Relaxed structures from a DFT study of P on C's site in Si2CN4 (Aea2)

They can include metastable forms and reference structures, such as a clean host or a free molecule. Learned potentials proposed many of the starting structures, and made any amorphous part.

A periodic cell (C11N48PSi24, charge +1), relaxed in r2SCAN:
84
Lattice="10.9346 0 0 5.4673 -6.963 -7.2743 5.4673 6.963 -7.2743" pbc="T T T"
C 16.346 0.043 -14.258
P 10.459 -0.25 -13.781
N 20.148 -0.716 -12.619
C 19.5 0.303 -12.196
N 13.775 -1.221 -11.808
C 13.639 -0.022 -11.798
N 18.935 1.267 -11.837
N 13.489 1.174 -11.72
Si 13.105 -4.191 -9.67
Si 7.669 -4.093 -9.704
Si 15.86 -2.893 -9.66
Si 10.392 -2.79 -9.664
Si 16.945 2.739 -9.73
Si 11.403 2.858 -9.69
Si 14.192 4.106 -9.684
Si 8.687 4.203 -9.673
N 16.758 1.069 -9.621
C 16.49 -0.101 -9.509
N 16.259 -1.277 -9.362
N 10.73 -1.154 -9.444
C 10.866 0.046 -9.442
N 10.979 1.245 -9.4
N 12.924 3.2 -8.955
N 15.662 3.559 -8.957
N 17.061 -3.916 -8.915
N 11.596 -3.772 -8.927
N 14.338 -3.237 -8.934
N 8.863 -3.14 -8.925
N 7.495 3.176 -8.945
N 10.211 3.859 -8.937
Si 14.189 -2.8 -7.282
Si 7.705 2.743 -7.28
Si 13.086 2.807 -7.298
Si 15.926 3.924 -7.314
Si 10.362 4.19 -7.256
Si 5.921 -4.235 -7.202
Si 11.418 -4.109 -7.248
Si 8.659 -2.848 -7.237
N 5.559 5.504 -7.176
C 13.616 0.001 -7.075
N 8.221 1.145 -7.097
N 13.756 -1.194 -7.046
C 8.189 -0.06 -7.031
N 13.468 1.195 -7.047
N 11.05 -5.727 -6.946
N 8.16 -1.264 -6.914
N 10.72 5.811 -6.944
N 5.305 -5.758 -6.656
N 14.371 3.72 -6.558
N 7.485 -3.915 -6.514
N 12.955 -3.753 -6.52
N 10.205 -3.124 -6.509
N 15.706 -3.111 -6.53
N 6.159 2.944 -6.512
N 11.606 3.227 -6.526
N 8.858 3.777 -6.507
Si 11.484 2.894 -4.851
Si 14.312 4.116 -4.931
Si 7.638 -4.18 -4.814
Si 13.081 -3.985 -4.846
Si 4.925 -2.789 -4.849
Si 10.346 -2.739 -4.838
Si 6.011 2.753 -4.808
Si 8.71 4.124 -4.826
N 5.328 -1.185 -4.551
N 10.697 -1.099 -4.597
C 11.009 0.069 -4.601
N 11.338 1.234 -4.554
C 5.43 0.01 -4.499
N 5.524 1.208 -4.37
N 6.11 -3.789 -4.096
N 11.584 -3.717 -4.098
N 3.398 -3.122 -4.088
N 8.838 -3.146 -4.101
N 7.518 3.123 -4.077
N 12.975 3.468 -4.089
N 4.818 3.838 -4.098
N 10.226 3.763 -4.076
N 2.692 1.261 -2.413
C 2.745 0.059 -2.304
N 2.814 -1.139 -2.17
C 8.224 -0.043 -2.123
N 7.946 1.13 -2.123
N 8.52 -1.213 -2.037

A periodic cell (C11N48PSi24, charge -1), relaxed in r2SCAN:
84
Lattice="10.9346 0 0 5.4673 -6.963 -7.2743 5.4673 6.963 -7.2743" pbc="T T T"
C 16.404 0 -14.325
N 19.257 -1.221 -11.856
C 13.682 0.023 -11.887
C 19.126 -0.024 -11.888
N 13.55 1.22 -11.86
N 13.845 -1.171 -11.834
N 18.96 1.17 -11.838
Si 13.142 -4.154 -9.711
Si 7.68 -4.129 -9.703
Si 10.414 -2.821 -9.716
Si 15.884 -2.827 -9.698
Si 11.461 2.821 -9.716
Si 16.927 2.827 -9.698
Si 14.195 4.13 -9.702
Si 8.733 4.154 -9.712
N 10.807 -1.198 -9.469
C 10.938 0 -9.502
C 16.408 0 -9.465
N 11.068 1.198 -9.465
N 16.219 -1.19 -9.437
N 16.597 1.189 -9.431
N 11.632 -3.784 -8.954
N 8.9 -3.151 -8.958
N 14.367 -3.202 -8.955
N 7.507 3.205 -8.955
N 12.974 3.154 -8.958
N 10.243 3.782 -8.954
N 17.11 -3.77 -8.949
N 15.699 3.767 -8.95
Si 6.001 -4.149 -7.251
Si 11.479 -4.147 -7.278
Si 8.758 -2.795 -7.28
Si 14.207 -2.833 -7.279
Si 7.668 2.833 -7.28
Si 13.114 2.794 -7.281
Si 10.395 4.145 -7.279
Si 15.871 4.145 -7.251
C 8.285 0.035 -7.065
C 13.586 -0.037 -7.066
N 11.079 -5.767 -7.018
N 8.437 -1.158 -7.024
N 13.723 -1.233 -7.037
N 8.15 1.231 -7.047
N 13.429 1.155 -7.035
N 10.793 5.767 -7.024
N 5.646 -5.697 -6.816
N 5.277 5.697 -6.816
N 13.003 -3.826 -6.532
N 7.532 -3.719 -6.529
N 10.274 -3.167 -6.53
N 15.735 -3.082 -6.544
N 6.14 3.084 -6.541
N 11.6 3.167 -6.529
N 14.342 3.713 -6.529
N 8.871 3.825 -6.531
Si 13.144 -4.171 -4.851
Si 7.669 -4.13 -4.873
Si 4.936 -2.808 -4.859
Si 6.004 2.808 -4.857
Si 14.205 4.13 -4.874
Si 8.73 4.17 -4.851
Si 10.411 -2.821 -4.848
Si 11.463 2.821 -4.847
N 10.789 -1.196 -4.586
C 5.47 0 -4.561
C 10.937 0 -4.605
N 11.085 1.196 -4.578
N 5.287 -1.19 -4.527
N 5.652 1.19 -4.52
N 6.163 -3.763 -4.106
N 11.627 -3.795 -4.105
N 3.423 -3.19 -4.11
N 8.893 -3.173 -4.107
N 7.517 3.189 -4.109
N 12.98 3.175 -4.107
N 4.777 3.765 -4.107
N 10.247 3.796 -4.106
N 2.944 -1.172 -2.193
N 8.274 -1.221 -2.191
C 2.794 0.024 -2.223
C 8.151 -0.023 -2.219
N 2.675 1.223 -2.201
N 8.003 1.174 -2.194
P 10.949 -0.004 -0.449

A periodic cell (C11N48PSi24, charge -3), relaxed in r2SCAN:
84
Lattice="10.9346 0 0 5.4673 -6.963 -7.2743 5.4673 6.963 -7.2743" pbc="T T T"
P 20.69 0.047 -14.286
C 16.383 0.05 -14.3
C 19.552 0.025 -12.626
N 19.345 -1.15 -12.08
N 19.137 1.147 -12.096
C 13.655 -0.016 -11.851
N 13.791 -1.217 -11.823
N 13.534 1.187 -11.803
Si 7.681 -4.114 -9.715
Si 10.427 -2.818 -9.707
Si 15.893 -2.843 -9.691
Si 16.973 2.783 -9.724
Si 11.467 2.854 -9.713
Si 8.731 4.144 -9.719
Si 13.199 -4.286 -9.611
Si 14.236 4.257 -9.639
N 16.296 -1.223 -9.477
C 10.913 0.023 -9.492
C 16.502 -0.039 -9.489
N 11.038 1.223 -9.497
N 10.796 -1.178 -9.413
N 16.698 1.145 -9.422
N 11.637 -3.789 -8.953
N 14.369 -3.126 -8.961
N 12.974 3.212 -8.974
N 15.739 3.675 -8.969
N 17.114 -3.793 -8.943
N 8.909 -3.176 -8.939
N 7.542 3.17 -8.947
N 10.247 3.817 -8.944
Si 5.898 -4.216 -7.255
Si 11.498 -4.104 -7.276
Si 8.71 -2.859 -7.258
Si 14.237 -2.778 -7.283
Si 7.683 2.811 -7.271
Si 13.099 2.807 -7.311
Si 15.861 4.112 -7.282
Si 10.388 4.187 -7.267
N 13.142 1.127 -7.174
C 13.527 -0.009 -7.113
N 11.108 -5.726 -6.963
N 16.133 -5.643 -6.994
N 8.297 -1.228 -6.991
N 13.867 -1.155 -7.001
C 8.211 -0.024 -7.047
N 8.129 1.18 -7.044
N 16.075 5.687 -6.96
N 10.684 5.829 -7.028
N 7.5 -3.862 -6.534
N 12.989 -3.693 -6.541
N 10.247 -3.164 -6.519
N 15.773 -2.994 -6.535
N 6.187 3.134 -6.515
N 11.621 3.253 -6.522
N 14.397 3.529 -6.522
N 8.89 3.785 -6.506
Si 13.221 -4.256 -4.908
Si 11.505 2.855 -4.852
Si 14.24 4.211 -4.931
Si 7.689 -4.136 -4.839
Si 4.938 -2.788 -4.844
Si 10.436 -2.836 -4.831
Si 6.023 2.816 -4.832
Si 8.721 4.109 -4.812
N 10.856 -1.198 -4.6
C 11.002 0.001 -4.636
N 5.592 1.195 -4.6
N 11.163 1.199 -4.635
C 5.442 0.005 -4.533
N 5.261 -1.181 -4.408
N 6.169 -3.761 -4.111
N 11.666 -3.839 -4.131
N 3.432 -3.193 -4.104
N 8.9 -3.135 -4.085
N 7.551 3.093 -4.058
N 13.007 3.23 -4.108
N 4.805 3.788 -4.097
N 10.256 3.771 -4.096
N 2.86 -1.192 -2.186
C 2.734 0.008 -2.226
N 2.619 1.208 -2.224
N 8.482 -1.14 -1.973
N 8.111 1.161 -1.871
C 8.617 0.038 -1.423

A periodic cell (C11N48PSi24, charge -2, atomic moments summing to 0.5 μB), relaxed in r2SCAN:
84
Lattice="10.9346 0 0 5.4673 -6.963 -7.2743 5.4673 6.963 -7.2743" pbc="T T T"
C 16.416 -0.004 -14.292
N 13.801 -1.213 -11.856
N 19.31 -1.21 -11.887
C 13.632 -0.019 -11.892
C 19.171 -0.012 -11.905
N 13.477 1.178 -11.854
N 19.004 1.181 -11.842
Si 13.21 -4.301 -9.653
Si 7.682 -4.099 -9.696
Si 10.46 -2.837 -9.693
Si 15.857 -2.807 -9.705
Si 11.467 2.834 -9.712
Si 16.964 2.799 -9.708
Si 8.739 4.176 -9.702
Si 14.207 4.199 -9.678
N 16.111 -1.158 -9.477
C 10.953 -0.001 -9.483
C 16.458 -0.009 -9.499
N 16.816 1.138 -9.462
N 11.049 1.203 -9.467
N 10.851 -1.203 -9.434
N 17.134 -3.671 -8.962
N 8.926 -3.157 -8.951
N 14.359 -3.16 -8.954
N 12.973 3.168 -8.965
N 15.695 3.626 -8.963
N 11.654 -3.828 -8.948
N 7.527 3.221 -8.947
N 10.249 3.8 -8.948
Si 11.491 -4.159 -7.275
Si 5.913 -4.127 -7.296
Si 8.729 -2.836 -7.268
Si 14.204 -2.809 -7.283
Si 7.677 2.832 -7.277
Si 13.137 2.812 -7.295
Si 10.412 4.144 -7.269
Si 15.877 4.152 -7.315
N 16.144 -5.586 -7.135
C 8.229 0 -7.06
C 13.567 -0.026 -7.069
N 8.11 1.2 -7.064
N 13.444 1.17 -7.061
N 16.167 5.746 -7.13
N 11.081 -5.771 -6.956
N 8.355 -1.2 -7.005
N 13.661 -1.226 -7.015
N 10.796 5.764 -6.995
N 7.493 -3.81 -6.548
N 13.01 -3.812 -6.524
N 10.26 -3.183 -6.53
N 15.747 -2.979 -6.533
N 6.171 3.158 -6.526
N 11.626 3.172 -6.525
N 14.375 3.7 -6.52
N 8.9 3.786 -6.519
Si 13.16 -4.161 -4.854
Si 7.66 -4.146 -4.865
Si 14.24 4.126 -4.873
Si 4.937 -2.772 -4.843
Si 10.401 -2.836 -4.844
Si 6.035 2.815 -4.85
Si 11.485 2.818 -4.846
Si 8.726 4.12 -4.833
N 10.808 -1.207 -4.6
C 10.959 -0.011 -4.613
N 5.598 1.203 -4.612
N 11.123 1.185 -4.591
C 5.447 0.013 -4.539
N 5.262 -1.172 -4.412
N 6.147 -3.773 -4.115
N 11.636 -3.805 -4.113
N 3.423 -3.173 -4.1
N 8.885 -3.184 -4.108
N 7.549 3.116 -4.078
N 13.006 3.179 -4.108
N 4.815 3.785 -4.096
N 10.262 3.788 -4.109
N 2.913 -1.155 -2.19
C 2.74 0.039 -2.19
N 8.386 -1.19 -2.12
N 8.113 1.112 -2.064
N 2.588 1.234 -2.143
C 8.725 0.009 -1.742
P 10.435 0.077 -0.722

A periodic cell (C11N48PSi24, atomic moments summing to 0.6 μB), relaxed in r2SCAN:
84
Lattice="10.9346 0 0 5.4673 -6.963 -7.2743 5.4673 6.963 -7.2743" pbc="T T T"
C 16.403 -0.001 -14.325
N 19.278 -1.219 -11.89
C 13.675 0.022 -11.9
C 19.134 -0.023 -11.9
N 13.53 1.218 -11.896
N 13.83 -1.173 -11.841
N 18.978 1.172 -11.845
Si 7.678 -4.128 -9.704
Si 13.146 -4.148 -9.714
Si 10.421 -2.821 -9.721
Si 15.87 -2.811 -9.712
Si 11.454 2.82 -9.721
Si 16.939 2.81 -9.711
Si 8.729 4.15 -9.714
Si 14.197 4.13 -9.704
N 10.812 -1.199 -9.471
C 10.938 0 -9.5
C 16.406 0 -9.463
N 11.064 1.198 -9.466
N 16.213 -1.188 -9.433
N 16.598 1.187 -9.427
N 11.633 -3.793 -8.96
N 17.104 -3.75 -8.956
N 8.906 -3.165 -8.963
N 14.365 -3.194 -8.957
N 7.509 3.196 -8.958
N 12.968 3.167 -8.964
N 15.705 3.75 -8.957
N 10.241 3.791 -8.961
Si 11.481 -4.153 -7.283
Si 6.011 -4.045 -7.268
Si 8.772 -2.792 -7.287
Si 14.191 -2.817 -7.285
Si 7.683 2.817 -7.287
Si 13.101 2.793 -7.289
Si 15.863 4.041 -7.268
Si 10.392 4.151 -7.284
C 8.29 0.028 -7.066
C 13.584 -0.029 -7.065
N 11.073 -5.767 -7.017
N 8.427 -1.166 -7.025
N 13.71 -1.225 -7.032
N 8.166 1.225 -7.045
N 13.442 1.165 -7.037
N 10.797 5.766 -7.024
N 5.617 -5.638 -6.858
N 5.317 5.635 -6.857
N 13.009 -3.832 -6.539
N 7.533 -3.716 -6.533
N 10.278 -3.168 -6.534
N 15.725 -3.068 -6.536
N 6.15 3.065 -6.536
N 11.597 3.167 -6.534
N 14.341 3.713 -6.533
N 8.866 3.83 -6.539
Si 13.14 -4.171 -4.858
Si 7.674 -4.122 -4.869
Si 10.415 -2.817 -4.854
Si 11.459 2.817 -4.854
Si 14.2 4.122 -4.869
Si 8.733 4.171 -4.858
Si 4.928 -2.797 -4.845
Si 6.011 2.796 -4.843
N 10.799 -1.197 -4.571
C 10.937 0 -4.602
N 11.074 1.198 -4.564
N 5.282 -1.188 -4.501
C 5.47 0 -4.535
N 5.657 1.189 -4.491
N 6.155 -3.775 -4.119
N 11.624 -3.799 -4.112
N 3.415 -3.189 -4.113
N 8.894 -3.165 -4.108
N 7.525 3.189 -4.112
N 12.98 3.165 -4.108
N 4.784 3.774 -4.12
N 10.249 3.799 -4.112
N 2.887 -1.184 -2.181
C 2.745 0.013 -2.206
C 8.198 -0.011 -2.206
N 2.582 1.207 -2.155
N 8.054 1.185 -2.186
N 8.36 -1.205 -2.15
P 10.944 -0.004 -0.308

A periodic cell (C11N48PSi24, charge -2, atomic moments summing to 0.5 μB), relaxed in r2SCAN:
84
Lattice="10.9346 0 0 5.4673 -6.963 -7.2743 5.4673 6.963 -7.2743" pbc="T T T"
C 16.418 0.019 -14.332
P 20.884 0.112 -13.926
C 19.673 0.06 -12.367
N 19.329 -1.121 -11.922
C 13.682 0.03 -11.884
N 19.21 1.195 -11.927
N 13.906 -1.155 -11.842
N 13.482 1.216 -11.847
Si 7.67 -4.103 -9.706
Si 13.143 -4.121 -9.714
Si 10.402 -2.793 -9.719
Si 15.895 -2.824 -9.699
Si 16.951 2.822 -9.713
Si 11.462 2.857 -9.722
Si 14.226 4.144 -9.712
Si 8.727 4.177 -9.712
N 16.24 -1.186 -9.467
C 10.931 0.031 -9.498
C 16.419 0.006 -9.47
N 11.089 1.227 -9.476
N 10.79 -1.165 -9.445
N 16.572 1.2 -9.395
N 11.632 -3.753 -8.962
N 14.375 -3.18 -8.959
N 7.526 3.194 -8.957
N 12.981 3.196 -8.968
N 10.245 3.814 -8.956
N 15.733 3.799 -8.958
N 17.096 -3.782 -8.928
N 8.898 -3.149 -8.946
Si 11.495 -4.12 -7.283
Si 8.744 -2.805 -7.271
Si 14.197 -2.79 -7.285
Si 7.673 2.839 -7.282
Si 13.126 2.827 -7.29
Si 10.404 4.167 -7.281
Si 5.936 -4.139 -7.218
Si 15.873 4.188 -7.246
N 13.65 -1.204 -7.117
C 13.544 -0.007 -7.114
N 13.402 1.184 -7.058
N 11.098 -5.749 -7.047
N 8.398 -1.171 -6.99
C 8.259 0.026 -7.05
N 8.134 1.225 -7.042
N 10.786 5.789 -7.025
N 5.29 5.723 -6.806
N 5.423 -5.599 -6.732
N 15.743 -2.941 -6.55
N 13.003 -3.781 -6.544
N 7.515 -3.75 -6.536
N 10.267 -3.167 -6.529
N 6.156 3.126 -6.547
N 11.611 3.193 -6.533
N 14.358 3.697 -6.537
N 8.887 3.82 -6.534
Si 13.234 -4.242 -4.871
Si 7.658 -4.119 -4.871
Si 6.002 2.859 -4.863
Si 8.749 4.175 -4.855
Si 14.213 4.249 -4.894
Si 10.451 -2.845 -4.847
Si 4.924 -2.742 -4.848
Si 11.498 2.838 -4.849
N 10.815 -1.203 -4.584
C 10.985 -0.008 -4.621
N 5.674 1.23 -4.56
N 11.152 1.188 -4.606
C 5.479 0.045 -4.534
N 5.289 -1.141 -4.43
N 11.668 -3.83 -4.123
N 6.16 -3.716 -4.111
N 8.916 -3.189 -4.115
N 3.411 -3.109 -4.11
N 7.52 3.228 -4.111
N 12.995 3.231 -4.105
N 4.78 3.786 -4.1
N 10.251 3.772 -4.102
N 8.338 -1.19 -2.243
C 2.747 0.032 -2.183
C 8.188 0.006 -2.247
N 2.619 1.23 -2.206
N 8.008 1.198 -2.243
N 2.893 -1.164 -2.116

A periodic cell (C11N48PSi24, charge -2, atomic moments summing to 0.5 μB), relaxed in r2SCAN:
84
Lattice="10.9346 0 0 5.4673 -6.963 -7.2743 5.4673 6.963 -7.2743" pbc="T T T"
C 16.393 -0.001 -14.332
P 10.468 0.005 -13.281
C 19.681 -0.021 -12.315
N 19.252 -1.203 -11.952
N 19.16 1.114 -11.968
C 13.685 0.023 -11.86
N 13.919 -1.16 -11.839
N 13.49 1.212 -11.804
Si 7.658 -4.155 -9.676
Si 13.138 -4.132 -9.693
Si 15.889 -2.861 -9.672
Si 10.387 -2.819 -9.709
Si 11.451 2.841 -9.716
Si 16.939 2.775 -9.698
Si 8.709 4.129 -9.705
Si 14.224 4.134 -9.692
C 10.909 0.012 -9.515
N 11.074 1.206 -9.501
N 10.754 -1.184 -9.445
N 16.273 -1.234 -9.435
C 16.436 -0.041 -9.443
N 16.579 1.154 -9.368
N 12.963 3.197 -8.958
N 11.623 -3.768 -8.945
N 17.082 -3.833 -8.909
N 8.885 -3.182 -8.931
N 14.36 -3.183 -8.937
N 7.513 3.153 -8.94
N 15.72 3.742 -8.944
N 10.229 3.783 -8.943
Si 11.482 -4.144 -7.269
Si 8.731 -2.835 -7.255
Si 14.193 -2.827 -7.255
Si 7.67 2.812 -7.264
Si 13.097 2.786 -7.288
Si 10.39 4.143 -7.269
Si 5.925 -4.182 -7.197
Si 15.849 4.135 -7.237
C 13.505 -0.058 -7.101
N 13.307 1.125 -7.143
N 11.055 -5.767 -7.047
N 8.37 -1.2 -6.973
N 13.659 -1.247 -7.01
C 8.251 -0.001 -7.028
N 8.145 1.2 -7.017
N 10.776 5.766 -7.03
N 16.104 5.707 -6.927
N 5.343 -5.623 -6.753
N 7.509 -3.789 -6.519
N 12.995 -3.828 -6.531
N 10.259 -3.185 -6.514
N 15.743 -2.976 -6.534
N 6.156 3.105 -6.525
N 11.596 3.173 -6.515
N 14.356 3.597 -6.513
N 8.876 3.805 -6.511
Si 13.216 -4.306 -4.863
Si 14.188 4.17 -4.88
Si 7.658 -4.127 -4.849
Si 10.451 -2.874 -4.83
Si 4.9 -2.773 -4.836
Si 6.006 2.825 -4.842
Si 11.477 2.802 -4.835
Si 8.748 4.162 -4.832
N 10.845 -1.242 -4.559
C 10.969 -0.041 -4.609
N 11.09 1.16 -4.608
C 5.468 0.014 -4.516
N 5.751 1.183 -4.534
N 5.189 -1.154 -4.421
N 11.653 -3.883 -4.11
N 6.157 -3.715 -4.1
N 3.401 -3.188 -4.096
N 8.909 -3.187 -4.099
N 7.515 3.221 -4.088
N 12.981 3.154 -4.081
N 4.767 3.739 -4.088
N 10.247 3.748 -4.08
N 8.373 -1.192 -2.2
C 2.725 -0.015 -2.164
C 8.21 0.002 -2.211
N 8.025 1.194 -2.189
N 2.853 -1.214 -2.137
N 2.617 1.186 -2.144

A periodic cell (C11N48PSi24, charge -3), relaxed in r2SCAN:
84
Lattice="10.9346 0 0 5.4673 -6.963 -7.2743 5.4673 6.963 -7.2743" pbc="T T T"
C 16.377 0.003 -14.338
P 21.096 0.044 -14.217
C 13.662 0.018 -11.878
N 13.491 1.211 -11.851
N 13.849 -1.172 -11.833
N 18.821 1.118 -11.709
N 19.063 -1.185 -11.579
C 18.475 -0.056 -11.243
C 17.224 -0.094 -10.159
N 16.776 -1.282 -9.851
Si 7.629 -4.164 -9.684
Si 13.183 -4.088 -9.689
Si 10.381 -2.81 -9.69
Si 15.999 -2.701 -9.74
N 16.74 1.026 -9.661
Si 16.931 2.659 -9.745
Si 11.446 2.842 -9.687
Si 8.68 4.105 -9.7
Si 14.224 4.116 -9.68
N 10.737 -1.18 -9.37
C 10.919 0.01 -9.446
N 11.121 1.199 -9.442
N 14.395 -3.076 -8.961
N 11.644 -3.754 -8.943
N 17.066 -3.815 -8.922
N 8.887 -3.221 -8.933
N 7.472 3.18 -8.921
N 12.938 3.237 -8.92
N 15.677 3.611 -8.928
N 10.203 3.767 -8.933
Si 11.488 -4.138 -7.268
Si 8.73 -2.82 -7.274
Si 14.196 -2.795 -7.264
Si 7.616 2.815 -7.259
Si 10.355 4.14 -7.26
Si 15.863 4.121 -7.261
Si 5.97 -4.173 -7.241
Si 13.123 2.871 -7.237
N 11.061 -5.766 -7.062
N 8.418 -1.173 -7.058
C 8.254 0.02 -7.061
N 5.501 5.663 -7.1
N 13.71 -1.183 -6.971
C 13.609 0.02 -7.038
N 8.127 1.217 -6.991
N 13.482 1.22 -7.04
N 10.738 5.772 -7.031
N 5.722 -5.744 -6.882
N 13.005 -3.83 -6.516
N 7.498 -3.709 -6.501
N 10.249 -3.184 -6.526
N 15.72 -3.075 -6.522
N 6.091 3.046 -6.496
N 11.58 3.181 -6.517
N 8.832 3.81 -6.519
N 14.309 3.838 -6.473
Si 7.641 -4.129 -4.854
Si 13.106 -4.274 -4.802
Si 4.892 -2.815 -4.835
Si 10.379 -2.825 -4.843
Si 5.94 2.834 -4.806
Si 11.447 2.818 -4.833
Si 8.71 4.153 -4.837
Si 14.089 4.299 -4.773
C 10.859 0.006 -4.65
N 10.644 -1.175 -4.631
N 11.056 1.19 -4.622
N 5.24 -1.176 -4.511
C 5.413 0.017 -4.499
N 5.586 1.21 -4.412
N 6.139 -3.753 -4.082
N 11.61 -3.702 -4.102
N 3.402 -3.236 -4.091
N 8.864 -3.184 -4.09
N 12.974 3.083 -4.101
N 7.472 3.217 -4.086
N 10.192 3.726 -4.104
N 4.735 3.84 -4.088
N 2.9 -1.209 -2.239
N 8.436 -1.175 -2.216
C 2.707 -0.02 -2.19
C 8.266 0.023 -2.227
N 8.083 1.221 -2.224
N 2.542 1.17 -2.103

A periodic cell (C11N48PSi24, atomic moments summing to 0.6 μB), relaxed in r2SCAN:
84
Lattice="10.9346 0 0 5.4673 -6.963 -7.2743 5.4673 6.963 -7.2743" pbc="T T T"
C 16.404 0.018 -14.315
P 21.317 0.071 -14.334
N 19.313 -1.185 -11.911
C 19.143 0.009 -11.882
C 13.662 0.05 -11.905
N 13.545 1.25 -11.916
N 13.788 -1.147 -11.824
N 18.996 1.204 -11.81
Si 13.136 -4.154 -9.715
Si 7.667 -4.082 -9.698
Si 10.427 -2.805 -9.721
Si 15.84 -2.771 -9.708
Si 11.448 2.833 -9.72
Si 16.965 2.823 -9.711
Si 14.198 4.124 -9.695
Si 8.74 4.208 -9.71
N 10.848 -1.189 -9.476
C 10.944 0.013 -9.501
C 16.406 0.024 -9.452
N 11.041 1.214 -9.469
N 16.058 -1.128 -9.407
N 16.758 1.175 -9.432
N 11.624 -3.791 -8.958
N 17.102 -3.663 -8.953
N 8.907 -3.125 -8.965
N 12.963 3.166 -8.961
N 7.511 3.271 -8.951
N 15.693 3.698 -8.955
N 10.248 3.813 -8.959
N 14.354 -3.211 -8.946
Si 11.46 -4.138 -7.277
Si 6.023 -4.017 -7.278
Si 14.177 -2.819 -7.28
Si 8.771 -2.742 -7.289
Si 13.106 2.801 -7.283
Si 7.7 2.867 -7.289
Si 15.874 4.046 -7.28
Si 10.407 4.175 -7.282
C 13.59 -0.023 -7.062
C 8.315 0.083 -7.09
N 8.235 1.284 -7.079
N 5.791 -5.663 -7.018
N 11.015 -5.743 -7.003
N 13.7 -1.222 -7.033
N 8.415 -1.116 -7.043
N 13.467 1.175 -7.028
N 5.485 5.624 -7.036
N 10.864 5.778 -7.014
N 12.993 -3.83 -6.532
N 7.528 -3.653 -6.527
N 10.276 -3.125 -6.532
N 15.708 -3.092 -6.533
N 6.156 3.066 -6.539
N 11.597 3.172 -6.527
N 14.348 3.739 -6.536
N 8.876 3.88 -6.532
Si 7.673 -4.092 -4.873
Si 14.206 4.141 -4.871
Si 8.722 4.205 -4.851
Si 13.137 -4.143 -4.847
Si 4.924 -2.786 -4.849
Si 10.411 -2.783 -4.849
Si 6.016 2.806 -4.849
Si 11.454 2.849 -4.841
N 10.803 -1.164 -4.568
C 5.482 0.011 -4.552
C 10.933 0.035 -4.582
N 5.314 -1.18 -4.538
N 5.656 1.201 -4.49
N 11.063 1.234 -4.528
N 6.148 -3.766 -4.122
N 11.618 -3.775 -4.112
N 3.409 -3.15 -4.109
N 8.889 -3.137 -4.105
N 7.524 3.202 -4.11
N 12.979 3.208 -4.105
N 4.789 3.787 -4.123
N 10.245 3.846 -4.113
N 2.971 -1.115 -2.193
C 8.194 -0.021 -2.205
C 2.748 0.068 -2.193
N 8.016 1.17 -2.219
N 8.391 -1.209 -2.11
N 2.536 1.254 -2.142
